Relaxed structures: SiO2

A uniaxial stress strained SiO2 along [0001]. Positive strain is tensile. The atoms and the rest of the lattice relaxed, so that the only stress is the imposed one.

SiO2 (P3221), -1.2% uniaxial strain along [0001], relaxed in PBE (VASP):
{"group": "P3_221", "cell": {"a": 5.036, "c": 5.452}, "sites": [["O", "6c", 0.1572, 0.7426, 0.5407], ["Si", "3a", 0, 0.4753, "1/3"]]}

SiO2 (P3221), -2.4% uniaxial strain along [0001], relaxed in PBE (VASP):
{"group": "P3_221", "cell": {"a": 5.044, "c": 5.385}, "sites": [["O", "6c", 0.1543, 0.7399, 0.5438], ["Si", "3a", 0, 0.4736, "1/3"]]}

SiO2 (P3221), -3.6% uniaxial strain along [0001], relaxed in PBE (VASP):
{"group": "P3_221", "cell": {"a": 5.053, "c": 5.319}, "sites": [["O", "6c", 0.1516, 0.7376, 0.5467], ["Si", "3a", 0, 0.4719, "1/3"]]}

SiO2 (P3221), -3.6% uniaxial strain along [0001], other dimensions held, relaxed in PBE (VASP):
{"group": "P3_221", "cell": {"a": 5.029, "c": 5.319}, "sites": [["O", "6c", 0.1478, 0.7346, 0.5491], ["Si", "3a", 0, 0.4702, "1/3"]]}
